Computed properties of ZrCo5Al2 (R-3m)

This crystal was derived from VMn5Al2 (R-3m) by replacing Mn by Co, then replacing V by Zr.

Method
r2SCAN: meta-GGA DFT, gave the structure
HISS: hybrid DFT, relaxed for itself
MACE-MPA-0: machine-learned potential, relaxed for itself
r2SCAN+rVV10: meta-GGA DFT, at the r2SCAN geometry

Computing times, on virtual CPUs of a shared Intel Xeon server
Method | k-points | One run
r2SCAN | 11×11×11 | 4.8 min on 2 CPUs
r2SCAN+rVV10 | 11×11×11 | 3.5 min on 2 CPUs
HISS | 9×9×9 | 1.7 min on 16 CPUs
MACE-MPA-0 | n/a | under 1 s on 1 CPU
PBEsol+DMFT (w2dynamics) | 10×10×10 | not given
One run is the wall time to compute the 8-atom cell from scratch, at fixed geometry with those k-points, plus any analysis of its bands, orbitals and charges, which differs between methods. DMFT's k-points and times are for primitive cells, which can have fewer atoms, and one run covers its bands and all the iterations of its loop.

r2SCAN tends to overstate a metal's moments. HISS tends to make a metal's bands too wide and its moments too large, so a GGA is often nearer to measurement. HISS is a doubly range-separated hybrid on PBE, with exact exchange only at middle range. The density of states is a broadened average over interpolated bands, and can be 20% or more from the value at the Fermi level itself. Bulk ZrCo5Al2 was computed with one antiparallel order, which can lower its symmetry. At its relaxed geometry under PBEsol, the parallel order ends within 15 meV per magnetic atom, so the true order is left open. That test may not hold for r2SCAN, which finds much larger moments. A review of the runs doubts the spin moment per atom, volume per atom and density of states from HISS, as the run may have ended in a false, metastable or unconverged electronic or spin state.

Structure
The crystal is trigonal, R-3m (No. 166, hexagonal axes), with a = 4.157 Å, c = 20.392 Å. Its sites are Al 6c (0, 0, 0.2481); Zr 3a (0, 0, 0); Co 3b (0, 0, 1/2), 6c (0, 0, 0.1292), 6c (0, 0, 0.3816).

Properties
Property | Method and value
Formation energy (eV/atom) | MACE-MPA-0 gives −0.335
Spin moment per atom (μB) | HISS gives 0.59, r2SCAN+rVV10 gives 0.24
Volume per atom (Å³) | HISS gives 14.35, MACE-MPA-0 gives 12.74
Bulk modulus (GPa) | MACE-MPA-0 gives 196
Density of states at E_F (states/eV per atom) | HISS gives 0.29, r2SCAN+rVV10 gives 0.63

The hybrid HSE06 in a DFT program has no result, as its electronic state failed the program's own checks. Dynamical mean-field theory (PBEsol+DMFT in w2dynamics; U = 7.3 eV and J = 0.88 eV on Co d) describes the paramagnet at 600 K. Such results depend on U and J. The paramagnet is a metal whose quasiparticles are damped, so its mass enhancement is rough. It has a mass enhancement of 1.9 and unscreened d moments of up to 1.7 μB.

Stability
At 0 K, PBEsol in a DFT program finds no imaginary vibration at the zone centre.